EuAl3Ga (I4mm)

This crystal was modelled from EuGa4 (I4/mmm) by replacing 75% of the Ga by Al in an ordered pattern.

We optimised the atoms and lattice with plane-wave PBE in VASP, keeping the symmetry. For comparison we relaxed it with the machine-learned potential PET-OMat-S.

Computing times, on virtual CPUs of a shared server
Method | k-points | One run
PBE (VASP) | 10×10×10 | 2.8 min on 8 CPUs
PET-OMat-S | n/a | 1 s on 1 CPU
One run is the wall time to compute the 5-atom cell from scratch, at fixed geometry with those k-points, plus any analysis of its bands, orbitals and charges, which differs between methods.

The density of states is a broadened average over interpolated bands, and can be 20% or more from the value at the Fermi level itself. PBE: Without U the 4f levels lie too near the Fermi level. Bulk EuAl3Ga was computed with parallel spins. At its relaxed geometry under PBE, one antiparallel start ends within 15 meV per magnetic atom, so the true order is left open.

The crystal is tetragonal (I4mm). Its primitive cell in extended XYZ format, in Å:
5
Lattice="0 -4.3155 0 -4.3155 0 0 2.1578 2.1578 -5.5382" pbc="T T T"
Ga 0 0 -4.284
Al 0 -2.158 -2.782
Al -2.158 0 -2.782
Al -2.158 -2.158 -1.25
Eu -2.158 -2.158 -5.516

At 0 K, PET-OMat-S finds no imaginary vibration in a supercell of 40 atoms. Its PBE energy of mixing from EuGa4 and EuAl4 in the I4/mmm structure is −35 meV/atom.

Property | PBE | PET-OMat-S
Formation energy (eV/atom) | −0.372 | −0.374
Spin moment per atom (μB) | 1.39 | n/a
Volume per atom (Å³) | 20.63 | 20.77
Bulk modulus (GPa) | n/a | 61
Density of states within 0.4 eV of E_F (states/eV per atom) | 0.74 | n/a

It has no band gap in PBE.